Relaxed structures: Ta5W5N12

Shear strain was applied to Ta5W5N12 between [11-20] and [1-100]. The strain is the decrease of the right angle between them, in hundredths of a radian. Only the atoms relaxed in the strained cells.

Ta5W5N12 (P321), +1.5% shear strain between [11-20] and [1-100], relaxed in PBEsol:
22
Lattice="2.5569 4.3909 0 2.4914 -4.353 0 0 0 -10.5642" pbc="T T T"
Ta 3.407 0.083 -10.551
N 1.667 -2.867 -9.229
N 4.215 -1.356 -9.244
N 1.683 0.023 -9.224
Ta 2.547 -1.474 -7.966
W 2.463 1.512 -8.005
N 3.301 0.018 -6.562
N 0.87 1.424 -6.554
N 3.389 2.879 -6.56
W 1.633 -0.031 -5.265
W 4.214 1.419 -5.295
W 1.707 2.917 -5.287
N 3.31 -2.892 -4.011
N 3.322 -0.014 -4.006
N 3.415 2.877 -3.999
W 2.583 -1.477 -2.558
Ta 2.491 1.483 -2.599
N 1.661 -2.891 -1.341
N 1.701 0.039 -1.333
N 1.75 2.983 -1.321
Ta 3.352 -2.86 -0.002
Ta 0.848 -1.38 -0.012

Ta5W5N12 (P321), +3% shear strain between [11-20] and [1-100], relaxed in PBEsol:
22
Lattice="2.5897 4.4098 0 2.4586 -4.3341 0 0 0 -10.5642" pbc="T T T"
Ta 3.413 0.13 -10.545
N 1.645 -2.839 -9.227
N 4.209 -1.316 -9.244
N 1.686 0.047 -9.224
Ta 2.542 -1.458 -7.966
W 2.465 1.53 -8.001
N 3.295 0.032 -6.56
N 0.878 1.417 -6.551
N 3.411 2.896 -6.562
W 1.63 -0.037 -5.261
W 4.218 1.435 -5.298
W 1.726 2.914 -5.288
N 3.282 -2.88 -4.014
N 3.319 0.003 -4.006
N 3.435 2.889 -3.999
W 2.582 -1.47 -2.56
Ta 2.494 1.504 -2.6
N 1.64 -2.867 -1.343
N 1.713 0.06 -1.333
N 1.772 3.011 -1.32
Ta 3.335 -2.816 -0.004
Ta 0.844 -1.352 -0.015

Ta5W5N12 (P321), +4.5% shear strain between [11-20] and [1-100], relaxed in PBEsol:
22
Lattice="2.6225 4.4287 0 2.4258 -4.3151 0 0 0 -10.5642" pbc="T T T"
Ta 3.42 0.176 -10.541
N 1.621 -2.811 -9.226
N 4.204 -1.278 -9.244
N 1.691 0.07 -9.225
Ta 2.536 -1.443 -7.967
W 2.466 1.547 -7.996
N 3.289 0.048 -6.557
N 3.435 2.913 -6.563
N 0.884 1.408 -6.549
W 1.627 -0.04 -5.257
W 4.223 1.453 -5.298
W 1.745 2.912 -5.292
N 3.256 -2.865 -4.016
N 3.315 0.017 -4.006
N 3.452 2.904 -3.999
W 2.572 -1.459 -2.562
Ta 2.502 1.526 -2.6
N 1.621 -2.845 -1.344
N 4.218 -1.282 -1.321
N 1.723 0.082 -1.334
Ta 3.318 -2.773 -0.005
Ta 0.841 -1.324 -0.019
